Crystal record: Ca4MgTeS4 (Immm)

This crystal was modelled from Ca4MgS5 (Immm) by replacing 20% of the S by Te in an ordered pattern.

How was it computed?
r2SCAN: meta-GGA DFT (VASP), gave the structure
HSE06: hybrid DFT (VASP), at the r2SCAN geometry
PBEsol: plane-wave DFT (VASP), relaxed for itself

Computing times, on virtual CPUs of a shared Intel Xeon server
Method | k-points | One run
r2SCAN (VASP) | 7×7×7 | 3.2 min on 4 CPUs
PBEsol (VASP) | 7×7×7 | 4.9 min on 1 CPU
SCAN (VASP) | 7×7×7 | 7.8 min on 2 CPUs
mBEEF (VASP) | 7×7×7 | 2.7 min on 6 CPUs
HSE06 (VASP) | 4×4×4 | 9.9 min on 16 CPUs
One run is the wall time to compute the 10-atom cell from scratch, at fixed geometry with those k-points, plus any analysis of its bands, orbitals and charges, which differs between methods. Semilocal runs correct the energies, forces and stresses of HSE06 (VASP) for a coarse k-mesh, and a single run's time leaves them out.

A machine-learned potential finds that this structure, once disturbed, distorts and gains at least 11 meV per atom. Spin-orbit coupling is left out of the properties listed below, though the crystal holds Te. The formation energy's elemental references include the S8 molecule. The HSE06 k-mesh is coarse, which can put its gap about 0.05 eV off.

Where are the atoms?
The crystal is orthorhombic (Immm). Its primitive cell in POSCAR format:
Ca4MgTeS4
1.0
-4.0824 0 0
0 5.7268 0
2.0412 -2.8634 -10.196
Mg Te S Ca
1 1 4 4
Direct
0 0 0
0 0.5 0
0.4041 0.9041 0.8083
0.5959 0.0959 0.1917
0.2055 0.7055 0.411
0.7945 0.2945 0.589
0.8047 0.8047 0.6094
0.1953 0.1953 0.3906
0.6106 0.6106 0.2212
0.3894 0.3894 0.7788

Mg has 4 S at 2.83 and 2 Te at 2.86 Å.

What does the calculation predict?
Property | r2SCAN | HSE06 | PBEsol
Band gap (eV) | 2.06 | 2.56 | 1.46
Formation energy (eV/atom) | −2.115 | n/a | −1.882
Volume per atom (Å³) | 23.84 | n/a | 23.08
Bulk modulus (GPa) | 57 | n/a | 57
Harmonic-mean hole mass (m_e) | 0.52 | n/a | 0.45
Shear modulus (GPa) | 38 | n/a | 37

In r2SCAN the gap is indirect; the valence edge is mainly Te p and S p; the conduction edge is mainly Ca d.

What is known of its stability?
At 0 K, PBEsol finds a vibration that is very soft or unstable.